TiWRu2 (Pmma)

This crystal was built from TiTaRu2 (Pmma; itself made from TiRu by substitution) by replacing Ta by W.

Method
The geometry is from PBE (Quantum ESPRESSO, 50 Ry cutoff) under symmetry constraints. Values from the machine-learned potential MACE-MPA-0 follow a separate relaxation.

Computing times, on virtual CPUs of a shared server
Method | k-points | One run
PBE (Quantum ESPRESSO) | 9×13×5 | 4.2 min on 8 CPUs
r2SCAN (VASP) | 9×13×5 | not given
MACE-MPA-0 | n/a | under 1 s on 1 CPU
One run is the wall time to compute the 8-atom cell from scratch, at fixed geometry with those k-points, plus any analysis of its bands, orbitals and charges, which differs between methods.

A machine-learned potential finds that this structure, once disturbed, distorts and gains at least 32 meV per atom. The density of states is a broadened average over interpolated bands, and can be 20% or more from the value at the Fermi level itself.

Properties
Property | PBE | MACE-MPA-0
Formation energy (eV/atom) | −0.286 | −0.296
Volume per atom (Å³) | 14.79 | 14.78
Density of states at E_F (states/eV per atom) | 0.60 | n/a

It has no band gap in PBE, and the states at the Fermi level are mainly Ru d and W d.

Stability
At 0 K, MACE-MPA-0 finds it unstable against strain.

Structure
data_TiWRu2
_symmetry_space_group_name_H-M 'Pmma'
_symmetry_Int_Tables_number 51
_cell_length_a 4.382
_cell_length_b 2.998
_cell_length_c 9.005
_cell_angle_alpha 90
_cell_angle_beta 90
_cell_angle_gamma 90
loop_
_atom_site_label
_atom_site_fract_x
_atom_site_fract_y
_atom_site_fract_z
Ti1 0.25 0 0.3822
Ru1 0.25 0.5 0.1534
Ru2 0.25 0.5 0.6244
W1 0.75 0 0.1054